Relaxed structures: Mg2CdZnO4

Shear strain was applied to Mg2CdZnO4 between [001] and [010]. The strain is the decrease of the right angle between them, in hundredths of a radian. Indices refer to the conventional cell of the ordered crystal (Pm). On the hexagonal axes of the simpler crystal in which Zn and Cd aren't told apart, [001] is of the type <10-10> and [010] is of the type <11-20>. Only the atoms relaxed in the strained cells.

Mg2CdZnO4 (Pm), relaxed in r2SCAN (VASP):
{"group": "Pm", "cell": {"a": 5.326, "b": 3.319, "c": 5.835, "beta": 90.41}, "sites": [["Cd", "1b", 0.9996, 0.5, 0.6604], ["Mg", "1a", 0.5027, 0, 0.8407], ["Mg", "1b", 0.504, 0.5, 0.3275], ["O", "1a", 0.1381, 0, 0.8622], ["O", "1a", 0.6225, 0, 0.1683], ["O", "1b", 0.1321, 0.5, 0.3089], ["O", "1b", 0.5831, 0.5, 0.6641], ["Zn", "1a", 0.9967, 0, 0.1679]]}

Mg2CdZnO4 (Pm), relaxed in AM05 (SIESTA):
{"group": "Pm", "cell": {"a": 5.294, "b": 3.36, "c": 5.898, "beta": 90.37}, "sites": [["Cd", "1b", 0.0041, 0.5, 0.6607], ["Mg", "1a", 0.5057, 0, 0.8408], ["Mg", "1b", 0.5065, 0.5, 0.3276], ["O", "1a", 0.1326, 0, 0.8613], ["O", "1a", 0.6221, 0, 0.1685], ["O", "1b", 0.1261, 0.5, 0.3091], ["O", "1b", 0.5841, 0.5, 0.6641], ["Zn", "1a", 0.9977, 0, 0.1678]]}

Mg2CdZnO4 (Pm), +1.12% shear strain between [001] and [010], relaxed in r2SCAN (VASP):
8
Lattice="-0.0385 -0.0002 -5.3258 0.0186 3.3191 0 5.8355 0.0327 0.0001" pbc="T T T"
Cd 3.824 1.699 -5.324
Zn 0.959 3.313 -5.308
O 0.958 0.007 -3.316
O 3.863 1.694 -3.105
Mg 4.887 0.031 -2.677
Mg 1.902 1.663 -2.684
O 5.026 0.031 -0.736
O 1.807 1.649 -0.704

Mg2CdZnO4 (Pm), +1.12% shear strain between [001] and [010], relaxed in PBEsol (VASP):
8
Lattice="-0.0385 -0.0002 -5.3141 0.0186 3.3234 0 5.8406 0.0327 0" pbc="T T T"
Zn 0.962 3.326 -5.295
O 0.959 0.007 -3.308
O 3.865 1.693 -3.104
Mg 4.889 0.027 -2.678
Mg 1.904 1.665 -2.683
O 1.811 1.658 -0.694
O 5.047 3.35 -0.726
Cd 3.866 1.697 0

Mg2CdZnO4 (Pm), +1.12% shear strain between [001] and [010], relaxed in AM05 (SIESTA):
8
Lattice="-0.0365 -0.0002 -5.2937 0.0188 3.3595 0 5.8986 0.0331 -0.0026" pbc="T T T"
Zn 0.973 3.363 -5.282
O 0.971 0.007 -3.294
O 3.906 1.71 -3.093
Mg 1.924 1.684 -2.683
Mg 4.96 3.387 -2.679
O 1.828 1.678 -0.669
O 5.095 3.386 -0.703
Cd 3.905 1.714 -0.023

Mg2CdZnO4 (Pm), +2.25% shear strain between [001] and [010], relaxed in r2SCAN (VASP):
8
Lattice="-0.0385 -0.0004 -5.3258 0.0374 3.3191 0 5.8355 0.0656 0.0001" pbc="T T T"
Cd 3.833 1.736 -5.324
Zn 0.977 3.314 -5.308
O 0.958 0.013 -3.315
O 3.872 1.725 -3.106
Mg 4.887 0.059 -2.677
Mg 1.911 1.667 -2.684
O 5.025 0.059 -0.736
O 1.817 1.644 -0.703

Mg2CdZnO4 (Pm), +2.25% shear strain between [001] and [010], relaxed in PBEsol (VASP):
8
Lattice="-0.0385 -0.0004 -5.3141 0.0374 3.3234 0 5.8406 0.0657 0" pbc="T T T"
Zn 0.981 3.329 -5.295
O 0.959 0.015 -3.308
O 3.874 1.724 -3.104
Mg 1.914 1.669 -2.683
Mg 4.926 3.378 -2.678
O 1.821 1.655 -0.694
O 5.065 3.377 -0.725
Cd 3.876 1.733 0

Mg2CdZnO4 (Pm), +2.25% shear strain between [001] and [010], relaxed in AM05 (SIESTA):
8
Lattice="-0.0365 -0.0004 -5.2937 0.0378 3.3595 0 5.8986 0.0664 -0.0026" pbc="T T T"
Zn 0.992 3.367 -5.282
O 0.971 0.014 -3.294
O 3.915 1.742 -3.093
Mg 1.933 1.687 -2.682
Mg 4.979 3.414 -2.679
O 1.838 1.675 -0.668
O 5.114 3.413 -0.703
Cd 3.915 1.751 -0.024

Mg2CdZnO4 (Pm), +3.38% shear strain between [001] and [010], relaxed in r2SCAN (VASP):
8
Lattice="-0.0385 -0.0006 -5.3258 0.0561 3.3191 0 5.8355 0.0986 0.0001" pbc="T T T"
Cd 3.842 1.772 -5.325
Zn 0.996 3.318 -5.307
O 0.958 0.02 -3.315
O 3.881 1.755 -3.106
Mg 4.887 0.085 -2.677
Mg 1.921 1.67 -2.684
O 5.026 0.086 -0.736
O 1.827 1.642 -0.703

Mg2CdZnO4 (Pm), +3.38% shear strain between [001] and [010], relaxed in PBEsol (VASP):
8
Lattice="-0.0385 -0.0006 -5.3141 0.0562 3.3234 0 5.8406 0.0987 0" pbc="T T T"
Zn 0.999 3.333 -5.295
O 0.958 0.022 -3.308
O 3.883 1.754 -3.104
Mg 1.923 1.673 -2.683
Mg 4.945 3.404 -2.678
O 1.831 1.653 -0.694
O 5.084 3.403 -0.725
Cd 3.885 1.767 0

Mg2CdZnO4 (Pm), +3.38% shear strain between [001] and [010], relaxed in AM05 (SIESTA):
8
Lattice="-0.0365 -0.0007 -5.2937 0.0567 3.3595 0 5.8986 0.0998 -0.0026" pbc="T T T"
Zn 1.01 3.371 -5.282
O 0.971 0.021 -3.294
O 3.924 1.773 -3.093
Mg 1.943 1.69 -2.682
Mg 4.998 3.441 -2.679
O 1.849 1.673 -0.668
O 5.132 3.44 -0.704
Cd 3.925 1.785 -0.024
